Computed properties of Ru4Ta3NbC6 (P1)

This crystal was modelled from Cr2Ta2C3 (C2/m) by replacing Cr by Ru, then replacing 25% of the Ta by Nb in an ordered pattern.

Our DFT code relaxed the cell in r2SCAN, with our DFT code's soft PAW datasets, plane waves to 500 eV, Gaussian smearing of 0.1 eV. A copy was also relaxed with the hybrid HSE06 (our DFT code) and the machine-learned potential PET-OMat-S.

Computing times, on virtual CPUs of a shared AMD EPYC server
Method | k-points | One run
r2SCAN (our DFT code) | 7×7×6 | 2.6 min on 2 CPUs
r2SCAN (VASP) | 7×7×6 | not given
HSEsol (our DFT code) | 7×7×6 | 2 min on 8 CPUs
HSE06 (our DFT code) | 7×7×6 | 2.2 min on 8 CPUs
PET-OMat-S | n/a | 2.7 s on 1 CPU
One run is the wall time to compute the 14-atom cell from scratch, at fixed geometry with those k-points, plus any analysis of its bands, orbitals and charges, which differs between methods.

The formation energy's elemental references include diamond-cubic C. HSE06 tends to make a metal's bands too wide and its moments too large, so a GGA is often nearer to measurement. The density of states is a broadened average over interpolated bands, and can be 20% or more from the value at the Fermi level itself. The k-mesh alone can make changes of about 3% in the density of states, so its trend here is hardly resolved.

Triclinic, P1 (No. 1), with a = 5.380 Å, b = 6.120 Å, c = 6.123 Å, α = 63.3°, β = 86.5°, γ = 68.1°
C (0.002, 0.001, 0.999), (0.001, 0.499, 0.503), (0.483, 0.504, 0.745), (0.480, 0.006, 0.246), (0.516, 0.495, 0.255), (0.517, 0.996, 0.753)
Ru (0.314, 0.748, 0.904), (0.311, 0.249, 0.405), (0.687, 0.251, 0.097), (0.687, 0.753, 0.594)
Nb (0.774, 0.734, 0.121)
Ta (0.773, 0.235, 0.622), (0.229, 0.264, 0.879), (0.227, 0.765, 0.378)

Property | r2SCAN | HSE06 | PET-OMat-S
Formation energy (eV/atom) | −0.189 | −0.220 | −0.098
Volume per atom (Å³) | 11.83 | 11.63 | 12.05
Bulk modulus (GPa) | n/a | n/a | 188
Density of states within 0.4 eV of E_F (states/eV per atom) | 0.37 | 0.27 | n/a

It has no band gap in r2SCAN, and the states at the Fermi level are mainly Ru d and Ta d. It has none in HSEsol or HSE06 either.

At 0 K, PET-OMat-S finds no imaginary vibration at the zone centre.